Relaxed structures: GaSe

One point defect at a time was put into a sheet of GaSe: Ga vacancy; Se-on-Ga antisite; Se vacancy. The perfect cell has 64 atoms. Its lattice was held, and the atoms relaxed.

A neutral Ga vacancy in a sheet of GaSe, 64-atom cell, spin-polarized, relaxed in PBE:
63
Lattice="13.2137 -7.629 0 0 15.2579 0 0 0 17.7965" pbc="T T F"
Se 5.647 -1.95 6.331
Se 2.34 0.001 6.286
Se 5.647 1.953 6.331
Se 2.18 3.891 6.412
Se 2.18 11.37 6.412
Se 12.131 -1.922 6.517
Se 8.881 0.001 6.477
Se 12.131 1.925 6.517
Se 5.556 5.748 6.49
Se 2.214 7.63 6.473
Se 5.556 9.513 6.49
Se 8.917 -3.876 6.563
Se 8.917 3.879 6.563
Se 8.9 7.63 6.601
Se 12.263 -5.825 6.847
Se 12.263 5.828 6.847
Ga 3.419 -1.971 7.398
Ga 3.419 1.974 7.398
Ga 6.661 -3.829 7.639
Ga 6.642 0.001 7.553
Ga 6.661 3.832 7.639
Ga 3.333 5.734 7.632
Ga 3.333 9.527 7.632
Ga 9.94 -1.908 7.699
Ga 9.94 1.911 7.699
Ga 0.017 7.63 7.669
Ga 6.66 7.63 7.706
Ga 0.062 3.879 7.773
Ga 0.062 11.382 7.773
Ga 0.436 0.001 7.857
Ga 9.948 5.759 7.871
Ga 9.948 9.502 7.871
Ga 3.189 1.934 9.842
Ga 3.189 13.327 9.842
Ga 6.535 0.001 10.021
Ga 6.538 -3.775 10.11
Ga 13.185 0.001 10.136
Ga 6.538 3.778 10.11
Ga 3.286 5.715 10.103
Ga 3.286 9.546 10.103
Ga 13.139 -3.818 10.242
Ga 9.874 -1.894 10.169
Se 1.512 0.001 10.176
Ga 9.874 1.897 10.169
Ga 13.139 3.821 10.242
Ga 6.624 7.63 10.176
Ga 9.919 -5.698 10.336
Ga 9.919 5.701 10.336
Se 5.321 -1.835 11.166
Se 5.321 1.838 11.166
Se 2.216 3.757 11.234
Se 2.216 11.504 11.234
Se 8.699 -3.742 11.346
Se 8.697 0.001 11.279
Se 8.699 3.745 11.346
Se 5.475 5.704 11.286
Se 2.191 7.63 11.279
Se 5.475 9.557 11.286
Se 12.087 -5.663 11.391
Se 12.071 -1.851 11.355
Se 12.071 1.854 11.355
Se 12.087 5.666 11.391
Se 8.764 7.63 11.44

A neutral Se-on-Ga antisite in a sheet of GaSe, 64-atom cell, spin-polarized, relaxed in PBE:
64
Lattice="13.2137 -7.629 0 0 15.2579 0 0 0 17.7965" pbc="T T F"
Se 12.029 5.567 6.293
Se 12.097 1.824 6.411
Se 8.756 3.773 6.431
Se 2.254 11.434 6.442
Se 12.109 -5.732 6.53
Se 5.512 -1.912 6.498
Se 2.231 -0.021 6.47
Se 8.8 -0.031 6.495
Se 5.459 1.888 6.534
Se 5.491 5.718 6.501
Se 2.207 7.601 6.489
Se 8.814 7.685 6.511
Se 5.517 9.528 6.478
Se 8.838 -3.842 6.561
Se 12.124 -1.982 6.58
Se 2.166 3.789 6.602
Ga 13.153 7.447 7.355
Ga 0.018 11.361 7.51
Ga 9.903 1.892 7.618
Ga 9.854 5.696 7.552
Ga 3.317 9.514 7.644
Ga 9.906 -1.914 7.72
Ga 6.604 -0.009 7.684
Ga 6.583 3.806 7.664
Ga 3.302 5.716 7.706
Ga 0.007 7.603 7.664
Ga 6.601 7.627 7.67
Ga 6.607 11.433 7.674
Ga 3.316 13.339 7.685
Ga 9.945 -5.725 7.8
Ga 13.204 -3.868 7.839
Ga 3.276 1.886 7.757
Se 13.05 7.594 9.816
Ga 9.822 5.742 10.009
Ga 0.072 11.369 9.965
Ga 6.601 -3.79 10.135
Ga 9.914 1.928 10.089
Ga 6.608 3.838 10.133
Ga 6.614 7.647 10.139
Ga 0.007 7.666 10.129
Ga 3.323 9.534 10.114
Ga 9.904 -1.88 10.185
Ga 3.317 -1.842 10.16
Ga 6.613 0.015 10.152
Ga 3.302 1.88 10.235
Ga 3.298 5.723 10.173
Ga 10.013 -5.645 10.29
Ga 13.137 -3.842 10.331
Se 12.142 5.725 11.016
Se 2.192 11.454 11.244
Se 8.747 -3.759 11.339
Se 5.518 -1.898 11.316
Se 12.11 -1.794 11.343
Se 8.818 0.059 11.313
Se 5.548 1.94 11.325
Se 12.118 1.985 11.259
Se 8.842 3.845 11.269
Se 5.52 5.739 11.317
Se 8.833 7.62 11.287
Se 2.205 7.658 11.309
Se 5.507 9.549 11.305
Se 2.214 3.828 11.361
Se 2.393 -0.011 11.49
Se 11.933 -5.387 11.747

A neutral Se vacancy in a sheet of GaSe, 64-atom cell, relaxed in PBE:
63
Lattice="13.2137 -7.629 0 0 15.2579 0 0 0 17.7965" pbc="T T F"
Se 2.202 0 6.252
Se 12.113 -5.712 6.497
Se 8.809 -3.815 6.531
Se 5.514 -1.902 6.497
Se 12.108 -1.899 6.499
Se 8.819 0 6.499
Se 5.514 1.902 6.497
Se 12.108 1.899 6.499
Se 2.194 3.819 6.497
Se 8.809 3.815 6.531
Se 5.507 5.723 6.525
Se 12.113 5.712 6.497
Se 2.203 7.629 6.531
Se 8.807 7.629 6.525
Se 5.507 9.535 6.525
Se 2.194 11.439 6.497
Ga 3.262 -1.835 7.569
Ga 0.084 0 7.569
Ga 3.262 1.835 7.569
Ga 9.921 -5.725 7.689
Ga 6.598 -3.807 7.689
Ga 13.206 -3.801 7.675
Ga 9.915 -1.899 7.689
Ga 6.623 0 7.675
Ga 13.204 0 7.689
Ga 9.915 1.899 7.689
Ga 6.598 3.807 7.689
Ga 13.206 3.801 7.675
Ga 3.301 5.71 7.689
Ga 9.921 5.725 7.689
Ga 6.607 7.629 7.699
Ga 3.301 9.548 7.689
Ga 3.134 -1.613 10.061
Ga 0.34 0 10.061
Ga 6.596 0 10.14
Ga 3.134 1.613 10.061
Ga 0.005 3.805 10.14
Ga 0.005 11.453 10.14
Ga 9.954 -5.744 10.157
Ga 6.565 -3.788 10.157
Ga 9.912 -1.904 10.16
Ga 13.21 0 10.16
Ga 9.912 1.904 10.16
Ga 6.565 3.788 10.157
Ga 3.301 5.672 10.157
Ga 9.954 5.744 10.157
Ga 6.607 7.629 10.169
Ga 3.301 9.586 10.157
Se 12.229 -5.803 11.255
Se 8.808 -3.816 11.313
Se 12.12 -1.92 11.328
Se 5.377 -1.847 11.255
Se 8.794 0 11.328
Se 5.377 1.847 11.255
Se 12.12 1.92 11.328
Se 2.215 3.673 11.255
Se 8.808 3.816 11.313
Se 5.498 5.709 11.334
Se 12.229 5.803 11.255
Se 2.204 7.629 11.313
Se 8.824 7.629 11.334
Se 5.498 9.549 11.334
Se 2.215 11.585 11.255
